Relaxed structures: Th2SiGe

Films of Th2SiGe with (010) faces were cut to different thicknesses. Each has the bulk's composition, and bare surfaces. Indices refer to the conventional cell of the ordered crystal (Pmc21). The in-plane lattice was held at the bulk's, and all atoms relaxed.

Th2SiGe (Pmc21), relaxed in r2SCAN:
{"group": "Pmc2_1", "cell": {"a": 4.275, "b": 5.944, "c": 7.918}, "sites": [["Ge", "2a", 0, 0.3919, 0.0413], ["Si", "2b", 0.5, 0.1052, 0.9574], ["Th", "2a", 0, 0.1182, 0.682], ["Th", "2b", 0.5, 0.3773, 0.3193]]}

Th2SiGe (Pmc21), relaxed in PBEsol:
{"group": "Pmc2_1", "cell": {"a": 4.2, "b": 5.861, "c": 7.862}, "sites": [["Ge", "2a", 0, 0.3872, 0.0394], ["Si", "2b", 0.5, 0.1107, 0.9595], ["Th", "2a", 0, 0.1203, 0.6818], ["Th", "2b", 0.5, 0.375, 0.3194]]}

The (010) surface of Th2SiGe (Pmc21), 5.9 Å film, relaxed in r2SCAN:
8
Lattice="7.9179 0 0 0 4.2742 0 0 0 17.5388" pbc="T T F"
Ge 3.649 0 6.723
Th 1.548 2.137 6.715
Th 6.452 0 7.918
Si 4.187 2.137 8.271
Si 0.228 2.137 9.268
Th 2.493 0 9.621
Ge 7.608 0 10.816
Th 5.507 2.137 10.824

The (010) surface of Th2SiGe (Pmc21), 5.9 Å film, relaxed in PBEsol:
8
Lattice="7.8618 0 0 0 4.1998 0 0 0 17.5388" pbc="T T F"
Ge 3.639 0 6.682
Th 1.489 2.1 6.768
Th 6.43 0 7.967
Si 4.164 2.1 8.192
Si 0.233 2.1 9.347
Th 2.5 0 9.572
Th 5.42 2.1 10.771
Ge 7.57 0 10.857

The (010) surface of Th2SiGe (Pmc21), 11.7 Å film, relaxed in r2SCAN:
16
Lattice="7.9179 0 0 0 4.2742 0 0 0 23.3973" pbc="T T F"
Ge 3.749 0 6.578
Th 1.482 2.137 6.661
Th 6.539 0 8.001
Si 4.199 2.137 8.058
Si 0.308 2.137 9.344
Th 2.459 0 9.475
Th 5.364 2.137 10.918
Ge 7.572 0 11.038
Ge 3.613 0 12.36
Th 1.405 2.137 12.48
Th 6.418 0 13.923
Si 4.267 2.137 14.053
Si 0.24 2.137 15.339
Th 2.58 0 15.396
Th 5.441 2.137 16.736
Ge 7.708 0 16.819

The (010) surface of Th2SiGe (Pmc21), 11.7 Å film, relaxed in PBEsol:
16
Lattice="7.8618 0 0 0 4.1998 0 0 0 23.3973" pbc="T T F"
Ge 3.714 0 6.606
Th 1.454 2.1 6.757
Th 6.488 0 8.054
Si 4.186 2.1 8.089
Si 0.296 2.1 9.418
Th 2.456 0 9.499
Th 5.326 2.1 10.926
Ge 7.528 0 11.03
Ge 3.597 0 12.367
Th 1.395 2.1 12.472
Th 6.386 0 13.898
Si 4.227 2.1 13.979
Th 2.558 0 15.344
Si 0.255 2.1 15.308
Th 5.385 2.1 16.641
Ge 7.645 0 16.791

The (010) surface of Th2SiGe (Pmc21), 17.6 Å film, relaxed in r2SCAN:
24
Lattice="7.9179 0 0 0 4.2742 0 0 0 29.2558" pbc="T T F"
Ge 3.761 0 6.526
Th 1.494 2.137 6.616
Th 6.538 0 7.956
Si 4.212 2.137 8.011
Si 0.308 2.137 9.281
Th 2.456 0 9.422
Th 5.364 2.137 10.893
Ge 7.57 0 11.012
Ge 3.619 0 12.309
Th 1.421 2.137 12.399
Th 6.474 0 13.92
Si 4.292 2.137 13.989
Th 2.515 0 15.336
Si 0.333 2.137 15.266
Ge 7.578 0 16.947
Th 5.38 2.137 16.857
Ge 3.611 0 18.244
Th 1.405 2.137 18.363
Th 6.415 0 19.834
Si 4.267 2.137 19.975
Si 0.253 2.137 21.244
Th 2.579 0 21.3
Th 5.453 2.137 22.64
Ge 7.72 0 22.73

The (010) surface of Th2SiGe (Pmc21), 17.6 Å film, relaxed in PBEsol:
24
Lattice="7.8618 0 0 0 4.1998 0 0 0 29.2558" pbc="T T F"
Ge 3.726 0 6.598
Th 1.466 2.1 6.757
Th 6.491 0 8.048
Si 4.198 2.1 8.09
Si 0.293 2.1 9.404
Th 2.452 0 9.493
Th 5.325 2.1 10.939
Ge 7.531 0 11.038
Ge 3.603 0 12.365
Th 1.411 2.1 12.44
Th 6.429 0 13.92
Si 4.246 2.1 13.969
Th 2.498 0 15.336
Si 0.315 2.1 15.287
Th 5.342 2.1 16.816
Ge 7.534 0 16.891
Ge 3.6 0 18.218
Th 1.394 2.1 18.317
Th 6.383 0 19.762
Si 4.224 2.1 19.852
Th 2.56 0 21.208
Si 0.267 2.1 21.166
Th 5.397 2.1 22.499
Ge 7.657 0 22.657
